Mo2RuCo (P3m1)

The starting structure is that of Ru (P6_3/mmc), with 1/2 of the Ru replaced by Mo and 1/4 of the Ru replaced by Co in one ordered arrangement.

We optimised the atoms and lattice with plane-wave r2SCAN in VASP, keeping the symmetry. For comparison we relaxed it with PBEsol (VASP) and the machine-learned potential MACE-MPA-0.

Computing times, on virtual CPUs of a shared AMD EPYC server
Method | k-points | One run
r2SCAN (VASP) | 17×17×5 | not given
r2SCAN (GPAW) | 17×17×5 | 8.1 min on 8 CPUs
PBEsol (VASP) | 17×17×5 | not given
LAK (VASP) | 17×17×5 | not given
MACE-MPA-0 | n/a | under 1 s on 1 CPU
One run is the wall time to compute the 4-atom cell from scratch, at fixed geometry with those k-points, plus any analysis of its bands, orbitals and charges, which differs between methods.

A machine-learned potential finds that this structure, once disturbed, distorts and gains at least 67 meV per atom. r2SCAN tends to overstate a metal's moments. The density of states is a broadened average over interpolated bands, and can be 20% or more from the value at the Fermi level itself. Bulk Mo2RuCo was computed with parallel spins. At its relaxed geometry under PBEsol, the lower of two antiparallel starts ends within 15 meV per magnetic atom, so the true order is left open. That test may not hold for r2SCAN, which finds much larger moments. A review of the runs doubts the density of states from PBEsol (VASP), as the average over energy may be far from the value at the Fermi level itself, and can even change the other way.

Formation energy (eV/atom): r2SCAN gives 0.262, PBEsol gives 0.203, MACE-MPA-0 gives 0.203
Spin moment per atom (μB): r2SCAN gives 0.34, PBEsol gives 0.19
Volume per atom (Å³): r2SCAN gives 14.13, PBEsol gives 13.72, MACE-MPA-0 gives 14.12
Density of states at E_F (states/eV per atom): r2SCAN gives 0.81, PBEsol gives 1.03

It has no band gap in r2SCAN, and the states at the Fermi level are mainly Mo d, Co d and Ru d.

At 0 K, MACE-MPA-0 finds almost no stiffness against one strain. In r2SCAN it is unstable against its elements.

data_Mo2RuCo
_symmetry_space_group_name_H-M 'P3m1'
_symmetry_Int_Tables_number 156
_cell_length_a 2.727
_cell_length_b 2.727
_cell_length_c 8.776
_cell_angle_alpha 90
_cell_angle_beta 90
_cell_angle_gamma 120
loop_
_atom_site_label
_atom_site_fract_x
_atom_site_fract_y
_atom_site_fract_z
Co1 0.6667 0.3333 0.8785
Mo1 0.6667 0.3333 0.3602
Mo2 0.3333 0.6667 0.6434
Ru1 0.3333 0.6667 0.1178